Relaxed structures: W2S3Se

One point defect at a time was put into W2S3Se: Se-on-S antisite (site 2 of 3); Se vacancy; W vacancy (next to 3 S and 3 Se). The perfect cell has 36 atoms. Its lattice was held, and the atoms relaxed.

W2S3Se (P-3m1), relaxed in r2SCAN+D3(BJ) (VASP):
{"group": "P-3m1", "cell": {"a": 3.2, "c": 25.148}, "sites": [["S", "2d", "1/3", "2/3", 0.3155], ["S", "2d", "1/3", "2/3", 0.4388], ["S", "2d", "1/3", "2/3", 0.8067], ["Se", "2d", "1/3", "2/3", 0.936], ["W", "2d", "1/3", "2/3", 0.1321], ["W", "2d", "1/3", "2/3", 0.6229]]}

A neutral Se-on-S antisite (site 2 of 3) in W2S3Se (P-3m1), 36-atom cell, relaxed in r2SCAN+D3(BJ) (VASP):
{"group": "P31m", "cell": {"a": 5.543, "c": 25.148}, "sites": [["S", "1a", 0, 0, 0.315], ["S", "1a", 0, 0, 0.8068], ["S", "2b", "1/3", "2/3", 0.3136], ["S", "2b", "1/3", "2/3", 0.4372], ["S", "2b", "1/3", "2/3", 0.8068], ["S", "3c", 0, 0.3332, 0.6856], ["S", "3c", 0, 0.3332, 0.1929], ["S", "3c", 0, 0.3339, 0.5623], ["Se", "1a", 0, 0, 0.4435], ["Se", "1a", 0, 0, 0.9361], ["Se", "2b", "1/3", "2/3", 0.9361], ["Se", "3c", 0, 0.3334, 0.0637], ["W", "1a", 0, 0, 0.1317], ["W", "1a", 0, 0, 0.6239], ["W", "2b", "1/3", "2/3", 0.1317], ["W", "2b", "1/3", "2/3", 0.624], ["W", "3c", 0, "1/3", 0.868], ["W", "3c", 0, 0.3368, 0.3755]]}

A neutral Se-on-S antisite (site 2 of 3) in W2S3Se (P-3m1), 36-atom cell, relaxed in PBE+D3(BJ) (GPAW):
{"group": "P31m", "cell": {"a": 5.513, "c": 24.59}, "sites": [["S", "1a", 0, 0, 0.3128], ["S", "1a", 0, 0, 0.8051], ["S", "2b", "1/3", "2/3", 0.3115], ["S", "2b", "1/3", "2/3", 0.4391], ["S", "2b", "1/3", "2/3", 0.8051], ["S", "3c", 0, 0.3331, 0.6877], ["S", "3c", 0, 0.3332, 0.1946], ["S", "3c", 0, 0.3341, 0.5604], ["Se", "1a", 0, 0, 0.4456], ["Se", "1a", 0, 0, 0.9386], ["Se", "2b", "1/3", "2/3", 0.9386], ["Se", "3c", 0, 0.3334, 0.0611], ["W", "1a", 0, 0, 0.1314], ["W", "1a", 0, 0, 0.624], ["W", "2b", "1/3", "2/3", 0.1314], ["W", "2b", "1/3", "2/3", 0.6241], ["W", "3c", 0, 0.3333, 0.8683], ["W", "3c", 0, 0.3365, 0.3754]]}

A neutral Se vacancy in W2S3Se (P-3m1), 36-atom cell, relaxed in r2SCAN+D3(BJ) (VASP):
{"group": "P31m", "cell": {"a": 5.543, "c": 25.148}, "sites": [["S", "1a", 0, 0, 0.194], ["S", "1a", 0, 0, 0.5616], ["S", "1a", 0, 0, 0.6849], ["S", "2b", "1/3", "2/3", 0.1915], ["S", "2b", "1/3", "2/3", 0.5616], ["S", "2b", "1/3", "2/3", 0.6849], ["S", "3c", 0, 0.6664, 0.8072], ["S", "3c", 0, 0.6666, 0.3155], ["S", "3c", 0, 0.6667, 0.4389], ["Se", "2b", "1/3", "2/3", 0.0635], ["Se", "3c", 0, 0.6674, 0.9365], ["W", "1a", 0, 0, 0.3772], ["W", "1a", 0, 0, 0.8683], ["W", "2b", "1/3", "2/3", 0.3772], ["W", "2b", "1/3", "2/3", 0.8685], ["W", "3c", 0, 0.6667, 0.6232], ["W", "3c", 0, 0.68, 0.1314]]}

A neutral Se vacancy in W2S3Se (P-3m1), 36-atom cell, relaxed in PBE+D3(BJ) (GPAW):
{"group": "P31m", "cell": {"a": 5.513, "c": 24.59}, "sites": [["S", "1a", 0, 0, 0.1959], ["S", "1a", 0, 0, 0.5595], ["S", "1a", 0, 0, 0.6868], ["S", "2b", "1/3", "2/3", 0.1934], ["S", "2b", "1/3", "2/3", 0.5595], ["S", "2b", "1/3", "2/3", 0.6868], ["S", "3c", 0, 0.6664, 0.8051], ["S", "3c", 0, 0.6666, 0.3136], ["S", "3c", 0, 0.6667, 0.4409], ["Se", "2b", "1/3", "2/3", 0.0612], ["Se", "3c", 0, 0.6676, 0.9387], ["W", "1a", 0, 0, 0.3772], ["W", "1a", 0, 0, 0.8681], ["W", "2b", "1/3", "2/3", 0.3772], ["W", "2b", "1/3", "2/3", 0.8684], ["W", "3c", 0, 0.6667, 0.6231], ["W", "3c", 0, 0.679, 0.1313]]}

A neutral W vacancy (next to 3 S and 3 Se) in W2S3Se (P-3m1), 36-atom cell, relaxed in r2SCAN+D3(BJ) (VASP):
{"group": "P31m", "cell": {"a": 5.543, "c": 25.148}, "sites": [["S", "1a", 0, 0, 0.3144], ["S", "1a", 0, 0, 0.4377], ["S", "1a", 0, 0, 0.8059], ["S", "2b", "1/3", "2/3", 0.3144], ["S", "2b", "1/3", "2/3", 0.4378], ["S", "2b", "1/3", "2/3", 0.8059], ["S", "3c", 0, 0.3333, 0.6841], ["S", "3c", 0, 0.3333, 0.5608], ["S", "3c", 0, 0.3408, 0.194], ["Se", "1a", 0, 0, 0.9352], ["Se", "2b", "1/3", "2/3", 0.9352], ["Se", "3c", 0, 0.3316, 0.067], ["W", "1a", 0, 0, 0.6225], ["W", "2b", "1/3", "2/3", 0.137], ["W", "2b", "1/3", "2/3", 0.6225], ["W", "3c", 0, 0.3336, 0.376], ["W", "3c", 0, 0.3336, 0.867]]}

A neutral W vacancy (next to 3 S and 3 Se) in W2S3Se (P-3m1), 36-atom cell, relaxed in PBE+D3(BJ) (GPAW):
{"group": "P31m", "cell": {"a": 5.513, "c": 24.59}, "sites": [["S", "1a", 0, 0, 0.3126], ["S", "1a", 0, 0, 0.4398], ["S", "1a", 0, 0, 0.8039], ["S", "2b", "1/3", "2/3", 0.3124], ["S", "2b", "1/3", "2/3", 0.4399], ["S", "2b", "1/3", "2/3", 0.8038], ["S", "3c", 0, 0.3333, 0.6862], ["S", "3c", 0, 0.3333, 0.559], ["S", "3c", 0, 0.3359, 0.1955], ["Se", "1a", 0, 0, 0.9374], ["Se", "2b", "1/3", "2/3", 0.9375], ["Se", "3c", 0, 0.326, 0.0648], ["W", "1a", 0, 0, 0.6226], ["W", "2b", "1/3", "2/3", 0.1369], ["W", "2b", "1/3", "2/3", 0.6226], ["W", "3c", 0, 0.3337, 0.3762], ["W", "3c", 0, 0.3338, 0.8669]]}
